Relaxed structures: CdHg2S3

One point defect at a time was put into CdHg2S3: Hg-on-S antisite (next to 1 Cd and 3 Hg); Hg-on-Cd antisite; Hg vacancy. The perfect cell has 30 atoms. Its lattice was held, and the atoms relaxed.

CdHg2S3 (Cm), relaxed in PBEsol:
{"group": "Cm", "cell": {"a": 7.172, "b": 12.427, "c": 4.148, "beta": 125.33}, "sites": [["Cd", "2a", 0.0009, 0.5, 0.0012], ["Hg", "4b", 0.4999, 0.3337, 0.9998], ["S", "2a", 0.2463, 0.5, 0.7465], ["S", "4b", 0.2515, 0.1658, 0.7514]]}

A neutral Hg-on-S antisite (next to 1 Cd and 3 Hg) in CdHg2S3 (Cm), 30-atom cell, relaxed in PBEsol:
30
Lattice="-6.2222 -6.2135 -2.9256 6.2222 -6.2135 2.9256 -8.2962 0 5.8512" pbc="T T T"
S -6.247 -6.217 -1.464
Hg -0.013 -10.316 0.032
Cd -8.304 -6.281 -0.023
Cd -0.041 -6.232 -0.003
Cd -4.192 -6.141 0.004
Hg 0.38 -2.124 0.219
S -4.203 -8.215 1.423
S -8.217 -4.17 1.351
S -4.15 -4.089 1.424
S -8.284 -8.297 1.466
S -0.056 -8.256 1.467
S -0.004 -4.211 1.498
Hg -10.269 -4.395 2.731
Hg -10.329 -8.295 2.931
Hg -6.21 -8.334 2.932
Hg -2.148 -8.264 2.891
Hg 2.008 -8.132 2.949
Hg -6.204 -4.211 2.88
Hg -2.124 -4.14 2.908
Hg 2.064 -4.143 3.013
S -6.164 -2.1 4.33
S -6.244 -10.365 4.426
S -10.409 -6.243 4.428
S -6.28 -6.245 4.408
S -2.11 -6.215 4.407
S 2.009 -6.144 4.522
Cd -4.203 -5.962 5.7
Cd -0.093 -6.198 5.895
Hg -4.004 -8.333 7.276
S -4.182 -4.137 7.358

A neutral Hg-on-Cd antisite in CdHg2S3 (Cm), 30-atom cell, relaxed in PBEsol:
30
Lattice="-6.2222 -6.2135 -2.9256 6.2222 -6.2135 2.9256 -8.2962 0 5.8512" pbc="T T T"
S -6.221 -6.214 -1.443
Hg 0.005 -10.358 0.004
Cd -8.294 -6.214 -0.007
Cd -4.149 -6.214 -0.005
Hg 0.005 -2.069 0.004
S -8.301 -8.275 1.45
S -8.301 -4.152 1.45
S -4.151 -8.271 1.458
S 0.005 -8.272 1.456
S -4.151 -4.156 1.458
S 0.005 -4.155 1.456
Hg -10.372 -8.276 2.924
Hg -6.229 -8.284 2.922
Hg -2.073 -8.282 2.921
Hg 2.074 -8.283 2.933
Hg -10.372 -4.151 2.924
Hg -6.229 -4.143 2.922
Hg -2.073 -4.146 2.921
Hg 2.074 -4.144 2.933
S -6.222 -10.367 4.378
S -10.371 -6.214 4.413
S -6.235 -6.214 4.398
S -2.062 -6.214 4.399
S 2.077 -6.214 4.41
S -6.222 -2.06 4.378
Cd -8.297 -6.214 5.849
Hg -4.149 -6.214 5.849
Cd 0.003 -6.214 5.846
S -4.147 -8.289 7.316
S -4.147 -4.138 7.316

A neutral Hg vacancy in CdHg2S3 (Cm), 30-atom cell, relaxed in PBEsol:
29
Lattice="-6.2222 -6.2135 -2.9256 6.2222 -6.2135 2.9256 -8.2962 0 5.8512" pbc="T T T"
S -6.216 -6.202 -1.454
Cd -4.156 -6.251 0.043
Cd 0.008 -6.269 0.044
Cd -8.3 -6.159 0.025
Hg 0.021 -10.235 0.062
S -8.29 -4.024 1.339
S -8.279 -8.272 1.459
S -4.002 -8.258 1.54
S -4.137 -4.134 1.472
S -0.009 -4.147 1.474
S -0.144 -8.263 1.553
Hg -10.262 -4.163 2.834
Hg -6.323 -4.186 2.849
Hg -6.111 -8.286 2.852
Hg 1.971 -8.285 2.858
Hg -10.362 -8.299 2.952
Hg -2.087 -4.249 3.036
Hg 2.051 -4.043 3.001
S -2.074 -6.352 4.334
S -6.228 -10.36 4.383
S -10.368 -6.198 4.406
S -6.227 -6.223 4.408
S 2.072 -6.215 4.398
S -6.216 -2.081 4.374
Cd -4.083 -6.219 5.798
Cd -0.062 -6.212 5.804
Hg -8.312 -2.07 5.839
S -4.176 -8.295 7.299
S -4.147 -4.176 7.324
